Relaxed structures: Ti2WMoTe8

One point defect at a time was put into Ti2WMoTe8: Ti vacancy; Te-on-W antisite. The perfect cell has 48 atoms. Its lattice was held, and the atoms relaxed.

A neutral Ti vacancy in Ti2WMoTe8 (P-6m2), 48-atom cell, relaxed in r2SCAN+rVV10 (doubtful: the cell, or its vacuum, may be too small for this result):
47
Lattice="7.2774 0 0 -3.6387 6.3024 0 0 0 28.0133" pbc="T T T"
Te -1.853 5.263 1.643
Te -0.053 2.101 1.669
Te 3.581 2.097 1.655
Te 1.767 5.247 1.66
Te 4.976 3.463 4.956
Te 3.654 5.896 5.041
Te 3.677 0.052 5.199
Te 1.253 2.819 5.97
Ti 3.644 2.126 7.034
Ti -1.737 5.202 7.02
Ti 1.791 5.291 7.027
Te -1.512 2.912 8.491
Te 3.623 0.036 8.825
Te 3.664 6.039 8.945
Te 2.303 3.555 9.013
Te 0.069 2.117 12.293
Te 3.705 2.114 12.301
Te -1.754 5.261 12.296
Te 1.862 5.279 12.318
Mo 0.063 0.016 14.054
Mo 3.687 0.019 14.067
Mo -1.754 3.164 14.058
Mo 1.883 3.167 14.057
Te 0.064 2.114 15.813
Te 3.699 2.121 15.818
Te -1.766 5.263 15.818
Te 1.877 5.27 15.814
Te 0.009 0.012 19.19
Te 3.647 0.012 19.19
Te -1.81 3.163 19.19
Te 1.828 3.163 19.19
Ti 0.006 2.112 20.977
Ti 3.644 2.112 20.977
Ti -1.814 5.264 20.977
Ti 1.825 5.264 20.977
Te 0.003 0.011 22.764
Te 3.641 0.011 22.764
Te -1.817 3.162 22.763
Te 1.822 3.162 22.764
Te 3.591 2.106 26.149
Te 1.778 5.249 26.148
Te -0.052 2.1 26.154
Te -1.866 5.253 26.154
W 3.601 0.003 27.901
W 7.226 0.002 27.914
W 1.766 3.15 27.909
W 5.408 3.15 27.915

A neutral Ti vacancy in Ti2WMoTe8 (P-6m2), 48-atom cell, relaxed in rVV10 (doubtful: the cell, or its vacuum, may be too small for this result):
47
Lattice="7.3901 0 0 -3.695 6.4 0 0 0 27.8537" pbc="T T T"
Te -0.058 2.137 1.711
Te 3.631 2.131 1.691
Te -1.876 5.35 1.674
Te 1.791 5.33 1.698
Te 5.068 3.501 4.913
Te 3.719 6.012 4.996
Te 3.737 0.053 5.135
Te 1.28 2.877 5.912
Ti 3.708 2.157 6.993
Ti -1.759 5.282 6.989
Ti 1.833 5.388 6.979
Te -1.546 2.971 8.497
Te 3.69 0.036 8.805
Te 3.732 6.162 8.902
Te 2.313 3.585 8.966
Te 0.074 2.142 12.175
Te 3.765 2.139 12.185
Te -1.777 5.334 12.179
Te 1.89 5.353 12.209
Mo 0.068 0.008 13.966
Mo 3.743 0.013 13.984
Mo -1.778 3.205 13.97
Mo 1.914 3.208 13.972
Te 0.068 2.139 15.754
Te 3.759 2.148 15.76
Te -1.792 5.336 15.76
Te 1.908 5.345 15.755
Te 0.006 0.011 19.053
Te 3.701 0.012 19.053
Te -1.841 3.212 19.053
Te 1.854 3.212 19.053
Ti 0.002 2.145 20.857
Ti 3.697 2.145 20.858
Ti -1.845 5.345 20.858
Ti 1.85 5.345 20.858
Te -0.001 0.011 22.661
Te 3.694 0.011 22.663
Te -1.849 3.211 22.661
Te 1.845 3.211 22.662
Te -0.057 2.134 25.972
Te 3.643 2.144 25.966
Te -1.897 5.338 25.972
Te 1.806 5.333 25.964
W 3.659 0.008 27.743
W 7.335 0.005 27.763
W 1.787 3.202 27.755
W 5.489 3.2 27.762

A neutral Te-on-W antisite in Ti2WMoTe8 (P-6m2), 48-atom cell, relaxed in r2SCAN+rVV10:
{"group": "Amm2", "cell": {"a": 28.013, "b": 7.277, "c": 12.605}, "sites": [["Mo", "2a", 0, 0, 0.002], ["Mo", "2a", 0, 0, 0.5019], ["Mo", "4d", 0, 0.25, 0.252], ["Te", "2b", 0.5, 0, 0.4346], ["Te", "4c", 0.0628, 0, 0.6686], ["Te", "4c", 0.0628, 0, 0.1687], ["Te", "4c", 0.1853, 0, 0.5021], ["Te", "4c", 0.1854, 0, 0.0021], ["Te", "4c", 0.3126, 0, 0.0034], ["Te", "4c", 0.313, 0, 0.5025], ["Te", "4c", 0.4368, 0, 0.6731], ["Te", "4c", 0.4404, 0, 0.1684], ["Te", "8f", 0.0628, 0.25, 0.9187], ["Te", "8f", 0.1852, 0.2498, 0.7524], ["Te", "8f", 0.3131, 0.2498, 0.2519], ["Te", "8f", 0.4287, 0.2175, 0.9142], ["Ti", "4c", 0.2487, 0, 0.1697], ["Ti", "4c", 0.2488, 0, 0.669], ["Ti", "8f", 0.2492, 0.2495, 0.4188], ["W", "2b", 0.5, 0, 0.9926], ["W", "4e", 0.5, 0.2346, 0.762]]}

A neutral Te-on-W antisite in Ti2WMoTe8 (P-6m2), 48-atom cell, relaxed in rVV10:
{"group": "Amm2", "cell": {"a": 27.854, "b": 7.39, "c": 12.8}, "sites": [["Mo", "2a", 0, 0, 0.0018], ["Mo", "2a", 0, 0, 0.5018], ["Mo", "4d", 0, 0.25, 0.2519], ["Te", "2b", 0.5, 0, 0.4345], ["Te", "4c", 0.0641, 0, 0.6685], ["Te", "4c", 0.0641, 0, 0.1685], ["Te", "4c", 0.1834, 0, 0.5011], ["Te", "4c", 0.1838, 0, 0.0011], ["Te", "4c", 0.3125, 0, 0.0027], ["Te", "4c", 0.3131, 0, 0.5018], ["Te", "4c", 0.4351, 0, 0.6744], ["Te", "4c", 0.4418, 0, 0.1699], ["Te", "8f", 0.0641, 0.2499, 0.9185], ["Te", "8f", 0.1833, 0.2496, 0.7515], ["Te", "8f", 0.3133, 0.2495, 0.2506], ["Te", "8f", 0.4246, 0.2197, 0.9176], ["Ti", "4c", 0.2477, 0, 0.1691], ["Ti", "4c", 0.248, 0, 0.6681], ["Ti", "8f", 0.2484, 0.2491, 0.4176], ["W", "2b", 0.5, 0, 0.9812], ["W", "4e", 0.5, 0.2225, 0.7711]]}
